Relaxed structures: Sn2OF2

In Sn2OF2, every Sn atom was replaced by Ge or Pb. Each began in the structure of Sn2OF2, and the atoms and the lattice relaxed within its symmetry.

Sn2OF2 (C2/m), relaxed in r2SCAN+rVV10 (VASP):
{"group": "C2/m", "cell": {"a": 9.181, "b": 7.816, "c": 5.031, "beta": 97.63}, "sites": [["F", "8j", 0.1762, 0.316, 0.2036], ["O", "4i", 0.1086, 0.5, 0.6974], ["Sn", "4h", 0, 0.2895, 0.5], ["Sn", "4i", 0.2097, 0, 0.0137]]}

Sn2OF2 (C2/m), relaxed in LDA (CP2K):
{"group": "C2/m", "cell": {"a": 8.969, "b": 7.67, "c": 5.047, "beta": 98.42}, "sites": [["F", "8j", 0.177, 0.3069, 0.2041], ["O", "4i", 0.1101, 0.5, 0.6963], ["Sn", "4h", 0, 0.2863, 0.5], ["Sn", "4i", 0.2082, 0, 0.0102]]}

Ge2OF2 (C2/m), relaxed in rev-vdW-DF2 (VASP):
{"group": "C2/m", "cell": {"a": 8.708, "b": 7.809, "c": 4.858, "beta": 100.64}, "sites": [["F", "8j", 0.171, 0.3233, 0.1999], ["Ge", "4h", 0, 0.308, 0.5], ["Ge", "4i", 0.2228, 0, 0.9819], ["O", "4i", 0.1117, 0.5, 0.6993]]}

Ge2OF2 (C2/m), relaxed in LDA (CP2K):
{"group": "C2/m", "cell": {"a": 8.377, "b": 7.418, "c": 4.749, "beta": 100.87}, "sites": [["F", "8j", 0.1723, 0.3174, 0.2002], ["Ge", "4h", 0, 0.3005, 0.5], ["Ge", "4i", 0.2156, 0, 0.9828], ["O", "4i", 0.1142, 0.5, 0.6984]]}

Pb2OF2 (C2/m), relaxed in r2SCAN+rVV10 (VASP):
{"group": "C2/m", "cell": {"a": 9.178, "b": 7.881, "c": 5.424, "beta": 97.1}, "sites": [["F", "8j", 0.1949, 0.2981, 0.226], ["O", "4i", 0.095, 0.5, 0.7137], ["Pb", "4h", 0, 0.2802, 0.5], ["Pb", "4i", 0.2104, 0, 0.0267]]}

Pb2OF2 (C2/m), relaxed in rev-vdW-DF2 (VASP):
{"group": "C2/m", "cell": {"a": 9.191, "b": 8.009, "c": 5.591, "beta": 97.45}, "sites": [["F", "8j", 0.1893, 0.2922, 0.2197], ["O", "4i", 0.0971, 0.5, 0.7087], ["Pb", "4h", 0, 0.282, 0.5], ["Pb", "4i", 0.2149, 0, 0.019]]}

Pb2OF2 (C2/m), relaxed in LDA (CP2K):
{"group": "C2/m", "cell": {"a": 8.923, "b": 7.797, "c": 5.378, "beta": 97.55}, "sites": [["F", "8j", 0.1911, 0.2935, 0.2206], ["O", "4i", 0.0987, 0.5, 0.7082], ["Pb", "4h", 0, 0.2816, 0.5], ["Pb", "4i", 0.2118, 0, 0.019]]}

Pb2OF2 (C2/m), held on the lattice of Sn2OF2, relaxed in r2SCAN+rVV10 (VASP):
{"group": "C2/m", "cell": {"a": 9.182, "b": 7.815, "c": 5.033, "beta": 97.62}, "sites": [["F", "8j", 0.2051, 0.3029, 0.2391], ["O", "4i", 0.0887, 0.5, 0.7319], ["Pb", "4h", 0, 0.2779, 0.5], ["Pb", "4i", 0.2026, 0, 0.0351]]}

Pb2OF2 (C2/m), held on the lattice of Sn2OF2, relaxed in rev-vdW-DF2 (VASP):
{"group": "C2/m", "cell": {"a": 9.211, "b": 7.906, "c": 5.179, "beta": 98.06}, "sites": [["F", "8j", 0.2006, 0.2968, 0.2346], ["O", "4i", 0.0906, 0.5, 0.7278], ["Pb", "4h", 0, 0.2787, 0.5], ["Pb", "4i", 0.205, 0, 0.0234]]}

Pb2OF2 (C2/m), held on the lattice of Sn2OF2, relaxed in LDA (CP2K):
{"group": "C2/m", "cell": {"a": 8.975, "b": 7.671, "c": 5.043, "beta": 98.35}, "sites": [["F", "8j", 0.1993, 0.2959, 0.2334], ["O", "4i", 0.0931, 0.5, 0.725], ["Pb", "4h", 0, 0.2782, 0.5], ["Pb", "4i", 0.2041, 0, 0.0206]]}
